Relaxed structures: In2S2Se

The amount of Br in In2S2Se was varied, by putting it in place of one S atom (site 2 of 2) in cells of 20 and 10 atoms. In each cell the atoms and the lattice relaxed.

In2S2Se (Cc), relaxed in revTPSS (VASP):
{"group": "Cc", "cell": {"a": 11.628, "b": 6.744, "c": 7.096, "beta": 122.1}, "sites": [["In", "4a", 0.1019, 0.2398, 0.5652], ["In", "4a", 0.3952, 0.231, 0.4354], ["S", "4a", 0.0047, 0.4539, 0.7542], ["S", "4a", 0.1488, 0.1039, 0.2482], ["Se", "4a", 0.3494, 0.4036, 0.7469]]}

In2S2Se (Cc), relaxed in PBE+D3 (CP2K):
{"group": "Cc", "cell": {"a": 11.679, "b": 6.772, "c": 7.101, "beta": 122.13}, "sites": [["In", "4a", 0.1034, 0.2391, 0.5706], ["In", "4a", 0.3931, 0.2293, 0.4301], ["S", "4a", 0.0048, 0.4542, 0.7537], ["S", "4a", 0.1489, 0.104, 0.2485], ["Se", "4a", 0.3498, 0.4037, 0.7471]]}

Br substituting for S (site 2 of 2) in In2S2Se (Cc), 12.5% Br, relaxed in PBEsol (VASP):
20
Lattice="-3.3556 -5.8591 -0.0683 -0.1508 3.9334 -6.0433 10.0964 -5.9325 0.0397" pbc="T T T"
In 3.109 -4.057 -5.802
In -0.127 2.069 -5.667
S 0.849 -4.159 -4.585
S -2.457 -1.721 -4.598
Se 4.598 -5.913 -4.54
S 7.668 -4.199 -4.495
Br 4.354 -1.917 -4.512
Se 1.253 0.016 -4.548
In -0.155 -2.03 -3.479
In 6.853 -2.156 -3.224
In 6.665 -5.946 -2.655
In -0.137 -5.734 -2.607
Se 2.331 -6.065 -1.568
S 1.936 -1.892 -1.592
S 5.39 -7.861 -1.46
Se 9.078 -6.086 -1.508
S 5.653 -3.804 -1.494
S -1.014 -3.622 -1.51
In 3.273 -3.736 -0.51
In 6.779 -9.769 -0.365

Br substituting for S (site 2 of 2) in In2S2Se (Cc), 12.5% Br, relaxed in PBE+D3 (CP2K):
20
Lattice="-3.3805 -5.9242 -0.0792 -0.1687 3.9759 -6.0753 10.2169 -6.0247 0.0485" pbc="T T T"
In 3.141 -4.122 -5.804
In -0.138 2.088 -5.678
Se 4.649 -6 -4.554
S 0.853 -4.21 -4.614
S -2.484 -1.746 -4.636
Se 1.266 0.016 -4.584
S 7.755 -4.269 -4.514
Br 4.421 -1.979 -4.529
In -0.161 -2.052 -3.537
In 6.927 -2.211 -3.243
In 6.747 -6.037 -2.647
In -0.131 -5.784 -2.6
Se 2.358 -6.143 -1.571
S 1.966 -1.911 -1.613
S 5.462 -7.976 -1.473
Se 9.185 -6.18 -1.508
S 5.727 -3.874 -1.478
S -1.031 -3.657 -1.53
In 3.306 -3.78 -0.562
In 6.859 -9.901 -0.386

Br substituting for S (site 2 of 2) in In2S2Se (Cc), 25% Br, relaxed in PBEsol (VASP):
10
Lattice="-6.7712 0.0423 -0.1264 -3.3974 5.9571 -0.0015 3.1782 -2.0047 -6.1304" pbc="T T T"
In -0.319 1.848 -5.913
S -2.549 1.742 -4.653
Br -5.808 4.037 -4.704
Se 1.197 0.023 -4.558
In -3.307 3.85 -3.373
In -3.497 0.143 -2.708
Se -1.068 -0.153 -1.57
S -4.53 2.238 -1.611
S -8.178 4.082 -1.648
In -6.893 2.163 -0.554

Br substituting for S (site 2 of 2) in In2S2Se (Cc), 25% Br, relaxed in revTPSS (VASP):
10
Lattice="-6.8175 0.0432 -0.1202 -3.4211 5.9937 -0.0009 3.2065 -2.0141 -6.1808" pbc="T T T"
In -0.317 1.854 -5.975
S -2.552 1.763 -4.682
Br -5.839 4.069 -4.745
Se 1.204 0.026 -4.595
In -3.323 3.883 -3.386
In -3.515 0.144 -2.737
S -8.227 4.107 -1.651
Se -1.081 -0.153 -1.572
S -4.57 2.249 -1.632
In -6.94 2.173 -0.536

Br substituting for S (site 2 of 2) in In2S2Se (Cc), 25% Br, relaxed in PBE+D3 (CP2K):
10
Lattice="-6.8414 0.072 -0.1557 -3.4581 6.0692 -0.0021 3.1934 -2.0654 -6.1543" pbc="T T T"
In -0.346 1.865 -5.907
S -2.604 1.777 -4.67
Br -5.88 4.103 -4.746
Se 1.201 0.014 -4.578
In -3.371 3.911 -3.428
In -3.545 0.179 -2.699
S -8.286 4.179 -1.705
Se -1.098 -0.163 -1.571
S -4.595 2.29 -1.608
In -7.006 2.224 -0.646
